Computed properties of Nb3Cu2Al (P4/mmm)

Nb3Cu2Al was built from Ti3Cu2Al (P4/mmm) by replacing Ti by Nb.

How was it computed?
r2SCAN: meta-GGA DFT (our DFT code), gave the structure
PBEsol: plane-wave DFT (our DFT code), relaxed for itself

Computing times, on virtual CPUs of a shared AMD EPYC server
Method | k-points | One run
r2SCAN (our DFT code) | 13×13×3 | 37 s on 1 CPU
PBEsol (our DFT code) | 13×13×3 | 25 s on 1 CPU
rSCAN (GPAW) | 13×13×3 | not given
r2SCAN-L (VASP) | 13×13×3 | not given
HSE06 (our DFT code) | 11×11×3 | 46 s on 4 CPUs
One run is the wall time to compute the 6-atom cell from scratch, at fixed geometry with those k-points, plus any analysis of its bands, orbitals and charges, which differs between methods.

The plasma energy is the unscreened one, from the bands' slopes on the Fermi surface, which was sampled on a fine grid of its own, and not on the k-mesh. It is not the plasmon's energy, which is shifted by transitions between bands. Among metals that have been measured, Drude fits to optical data mostly come within 10% of such values for simple and noble metals. They are up to about 40% lower for transition metals and their compounds, and lower still for strongly correlated ones. The mean over directions is a root mean square, and can be far from the value in any one direction: here the values in the basal plane and along c differ by a factor of up to 2.8. The resistivity is only the part that phonons cause in a perfect, ordered crystal, by the Boltzmann equation with harmonic phonons and no thermal expansion. In tests, half of 74 compounds measured 1.1 to 2 times r2SCAN's value, or 1.2 to 2.1 times PBEsol's, in part from their defects. A quarter measured more, carbides often several times as much, and a few about a third less than was computed. The mean over directions is the inverse of the mean conductivity, and is near a polycrystal's value.

Where are the atoms?
Tetragonal, P4/mmm (No. 123), with a = 2.781 Å, c = 11.951 Å
Al 1d (1/2, 1/2, 1/2)
Nb 1a (0, 0, 0), 2g (0, 0, 0.3230)
Cu 2h (1/2, 1/2, 0.1625)

What does the calculation predict?
Method | Formation energy (eV/atom) | Volume per atom (Å³) | Resistivity from phonons at 300 K (mean over directions), in μΩ cm | Drude plasma energy (mean over directions), in eV
r2SCAN | −0.082 | 15.41 | 19.3 | 5.15
PBEsol | −0.065 | 15.11 | 18.1 | 5.27

It has no band gap in r2SCAN, and the states at the Fermi level are mainly Nb d. It has none in HSE06 either.

What is known of its stability?
At 0 K, r2SCAN finds no imaginary vibration in a supercell of 300 atoms.